Computed properties of Ba2RhZnSe6 (Fm-3m)

This crystal was derived from Ba2IrZnO6 (Fm-3m) by replacing O by Se, then replacing Ir by Rh.

Method
Structure relaxed by r2SCAN in the program VASP. Also run on that structure: the hybrid HSE06 (VASP). Relaxed separately: PBEsol (GPAW).

Computing times, on virtual CPUs of a shared Intel Xeon server
Method | k-points | One run
r2SCAN (VASP) | 5×5×5 | not given
r2SCAN (GPAW) | 5×5×5 | 6 min on 8 CPUs
PBEsol (GPAW) | 5×5×5 | 3.1 min on 2 CPUs
HSE06 (VASP) | 6×6×6 | not given
PBEsol+DMFT (w2dynamics) | 6×6×6 | not given
One run is the wall time to compute the 10-atom cell from scratch, at fixed geometry with those k-points, plus any analysis of its bands, orbitals and charges, which differs between methods. HSE06 (VASP) takes its exact exchange from every second k-point along each axis. DMFT's k-points and times are for primitive cells, which can have fewer atoms, and one run covers its bands and all the iterations of its loop.

A machine-learned potential finds that this structure, once disturbed, distorts and gains at least 141 meV per atom. r2SCAN tends to overstate a metal's moments. HSE06 tends to make a metal's bands too wide and its moments too large, so a GGA is often nearer to measurement. The density of states is a broadened average over interpolated bands, and can be 20% or more from the value at the Fermi level itself. The spins were started parallel, and another order may lie lower.

Properties
Method | Formation energy (eV/atom) | Spin moment per atom (μB) | Volume per atom (Å³) | Density of states at E_F (states/eV per atom)
r2SCAN | −0.961 | 0.28 | 25.65 | 0.79
HSE06 | n/a | 0.30 | n/a | 0.40
PBEsol | −0.802 | 0.18 | 24.76 | 1.17

It has no band gap in r2SCAN, and the states at the Fermi level are mainly Se p and Rh d. It has none in HSE06 either. With 7×7×7 k-points in place of 5×5×5, r2SCAN gives a density of states at E_F of 0.87 states/eV per atom. Dynamical mean-field theory (PBEsol+DMFT in w2dynamics; U = 4.5 eV and J = 0.67 eV on Rh d; a static U of 3 eV on Se p) describes the paramagnet at 600 K. Such results depend on U and J, and some true Mott insulators stay metals. The paramagnet is a Fermi liquid. It has a mass enhancement of 1.1 and no large unscreened d moment.

Stability
At 0 K, the machine-learned potential MACE-MPA-0 finds it unstable, with imaginary vibration at the zone centre (down to 88i cm⁻¹).

Structure
The crystal is cubic (Fm-3m). Its primitive cell in extended XYZ format, in Å:
10
Lattice="0 5.0431 5.0431 5.0431 0 5.0431 5.0431 5.0431 0" pbc="T T T"
Se 2.549 5.043 5.043
Se 7.537 5.043 5.043
Se 5.043 2.549 5.043
Se 5.043 7.537 5.043
Se 5.043 5.043 2.549
Se 5.043 5.043 7.537
Zn 0 0 0
Ba 2.522 2.522 2.522
Ba 7.565 7.565 7.565
Rh 5.043 5.043 5.043